Relaxed structures: Sn2GeSiO8

One point defect at a time was put into Sn2GeSiO8: O vacancy (next to 1 Ge and 2 Sn); Si-on-Ge antisite; Sn vacancy. The perfect cell has 48 atoms. Its lattice was held, and the atoms relaxed.

A neutral O vacancy (next to 1 Ge and 2 Sn) in Sn2GeSiO8 (P2/m), 48-atom cell, relaxed in PBEsol:
47
Lattice="4.5429 6.0108 0 4.5429 -6.0108 0 -4.3437 0 -9.0978" pbc="T T T"
Si -4.314 0 -9.07
O -0.649 -1.521 -8.317
O 3.93 -1.52 -8.279
O -0.649 1.521 -8.317
O 3.93 1.52 -8.279
O 1.398 0 -7.859
O 1.4 -3.026 -7.828
O -3.116 0 -7.809
O 1.4 3.026 -7.828
Sn -2.109 -1.506 -6.873
Sn 2.377 -1.52 -6.938
Sn -2.109 1.506 -6.873
Sn 2.377 1.52 -6.938
O 3.272 0 -5.953
O 3.324 -2.977 -5.876
O -1.181 0 -5.913
O 3.324 2.977 -5.876
O 0.983 -4.559 -5.351
O 0.969 -1.508 -5.414
O 0.969 1.508 -5.414
O 0.983 4.559 -5.351
Ge 4.52 0 -4.66
Ge 0.116 -2.997 -4.537
Ge 0.141 0 -4.545
Ge 0.116 2.997 -4.537
O 3.815 -4.518 -3.714
O 3.815 4.518 -3.714
O 3.862 -1.453 -3.649
O 3.862 1.453 -3.649
O 1.446 -3.017 -3.221
O 1.461 0 -3.192
O 1.446 3.017 -3.221
Sn 6.806 -1.368 -2.278
Sn 6.806 1.368 -2.278
Sn 2.337 -1.535 -2.18
Sn 2.337 1.535 -2.18
O 3.292 -3.084 -1.291
O 3.292 3.084 -1.291
O 3.293 0 -1.24
O 7.937 0 -1.175
O 0.851 -1.519 -0.758
O 5.325 -1.512 -0.788
O 0.851 1.519 -0.758
O 5.325 1.512 -0.788
Si 4.516 -3.032 -0.023
Si 4.519 0 -0.008
Si 4.516 3.032 -0.023

A neutral Si-on-Ge antisite in Sn2GeSiO8 (P2/m), 48-atom cell, relaxed in PBEsol:
{"group": "C2/m", "cell": {"a": 9.086, "b": 12.022, "c": 10.082, "beta": 115.52}, "sites": [["Ge", "2c", 0, 0, 0.5], ["Ge", "4h", 0, 0.2524, 0.5], ["O", "4i", 0.0704, 0, 0.3492], ["O", "4i", 0.0712, 0.5, 0.3567], ["O", "4i", 0.1793, 0, 0.1361], ["O", "4i", 0.1808, 0.5, 0.1396], ["O", "8j", 0.0745, 0.2498, 0.3525], ["O", "8j", 0.1174, 0.1254, 0.9128], ["O", "8j", 0.1181, 0.3752, 0.9137], ["O", "8j", 0.1346, 0.382, 0.591], ["O", "8j", 0.1388, 0.1259, 0.5926], ["O", "8j", 0.1819, 0.2504, 0.1397], ["Si", "2d", 0, 0.5, 0.5], ["Si", "4e", 0.25, 0.25, 0], ["Si", "4i", 0.2489, 0, 0.9984], ["Sn", "8j", 0.122, 0.3758, 0.2453], ["Sn", "8j", 0.1253, 0.1247, 0.2442]]}

A neutral Sn vacancy in Sn2GeSiO8 (P2/m), 48-atom cell, spin-polarized, relaxed in PBEsol:
47
Lattice="4.5429 6.0108 0 4.5429 -6.0108 0 -4.3437 0 -9.0978" pbc="T T T"
O -0.613 -1.487 -8.292
O 3.93 -1.518 -8.292
O -0.671 1.503 -8.297
O 3.969 1.503 -8.262
O 1.436 -2.992 -7.86
O -3.107 -0.013 -7.86
O 1.428 0.021 -7.871
O 1.428 2.985 -7.871
Sn 2.389 -4.508 -6.862
Sn -2.141 -1.504 -6.881
Sn 2.402 -1.501 -6.881
Sn 2.428 1.503 -6.885
O 3.323 -3.01 -5.894
O -1.22 0.005 -5.894
O 3.333 -0.014 -5.91
O 3.333 3.02 -5.91
O 0.888 -4.508 -5.465
O 0.937 -1.485 -5.418
O 0.991 1.503 -5.408
O 0.937 4.491 -5.418
Ge 0.119 0.014 -4.522
Ge 4.644 0.001 -4.54
Ge 0.119 2.992 -4.522
Ge 4.644 3.004 -4.54
O 3.728 1.503 -3.754
O 3.847 -4.508 -3.687
O 3.778 -1.532 -3.705
O 3.778 4.538 -3.705
O 1.363 -3.108 -3.242
O 1.43 -0.058 -3.162
O 5.906 0.102 -3.242
O 1.43 3.064 -3.162
Sn 2.337 -1.698 -2.218
Sn 6.88 -1.308 -2.218
Sn 2.334 1.503 -2.23
O 3.295 -0.038 -1.267
O 3.295 3.043 -1.267
O 3.389 -3.055 -1.199
O 7.932 0.05 -1.199
O 0.839 -1.557 -0.78
O 5.382 -1.449 -0.78
O 0.866 1.503 -0.753
O 5.287 1.503 -0.767
Si 4.554 -3.009 -0.002
Si 0.011 0.004 -0.002
Si 4.517 0.002 -0.021
Si 4.517 3.003 -0.021
